Crystal record: GdSBr (P21/c)

The starting structure is Materials Project mp-1212521.

Method
VASP relaxed the atoms and the lattice in PBE+U, with PBE PAW potentials (S, Br, Gd), a 520 eV cutoff, Gaussian smearing of 0.05 eV, U = 6 eV on Gd f and 3×3×4 k-points along the computed cell's own vectors. The spins are collinear and spin–orbit coupling is left out, so no moment has an orbital part. An atom's moment is the part within a sphere round it, so the atoms' moments needn't add up to the cell's. In a test, a search of spin orders like the one below ended with antiparallel spins for three in four known antiferromagnets, and with parallel ones for seven in eight ferromagnets.

Computing times, on virtual CPUs of a shared Intel Xeon server
Method | k-points | Work | Runs | Total CPU time
PBE+U (VASP) | 3×3×4 | 1 cell of 12 atoms, relaxed | 7 | 3.5 h
A total includes any relaxation, mostly from another method's geometry, and further runs for band edges, spin states, other properties or references, whose cells and meshes can differ.

The PBE+U formation energy is against the pure elements, each relaxed by the same method. It includes the fitted corrections of Wang et al. (2021) that the Materials Project uses: −0.503 eV for each S and −0.534 eV for each Br. In a test on known compounds, such values lay typically 0.05 eV per atom from measured enthalpies, and over 0.18 in one case of ten. It doesn't show whether the crystal is stable against other compounds.

Structure
The crystal is monoclinic (P21/c). Its 12-atom cell in POSCAR format:
GdSBr
1.0
6.9527 0 -0.0489
0 6.9676 0
-1.1801 0 6.8058
S Br Gd
4 4 4
Direct
0.4466 0.2591 0.9909
0.5534 0.7409 0.0091
0.5534 0.7591 0.5091
0.4466 0.2409 0.4909
0.9224 0.3692 0.6969
0.0776 0.6308 0.3031
0.0776 0.8692 0.8031
0.9224 0.1308 0.1969
0.6785 0.0357 0.792
0.3215 0.9643 0.208
0.3215 0.5357 0.708
0.6785 0.4643 0.292

Spin moments in μB, in the same order of atoms:
PBE+U: 0.00 0.00 0.00 0.00 −0.01 0.01 −0.01 0.01 6.87 −6.87 6.87 −6.87

Results
Net spin moment of the 12-atom cell: PBE+U gives 0.00 μB
Formation energy: PBE+U gives −2.323 eV/atom
Volume: PBE+U gives 27.44 Å³ per atom

In PBE+U the state given has antiparallel spins that cancel, and a gap at the computed k-points. Its spins started with sizes of 7 μB on Gd. The crystal was first relaxed from a start with parallel spins, and two other patterns of signs were then tried at that geometry. The lower lay 1 meV per atom of Gd below the first state, so it was relaxed in its turn and is the one given. The first had parallel spins, with a net moment of 28.00 μB for this cell. So small a difference leaves the true order open. The relaxation kept the symmetry of the atoms and their starting spins. Any distortions of under 0.02 Å were then averaged out.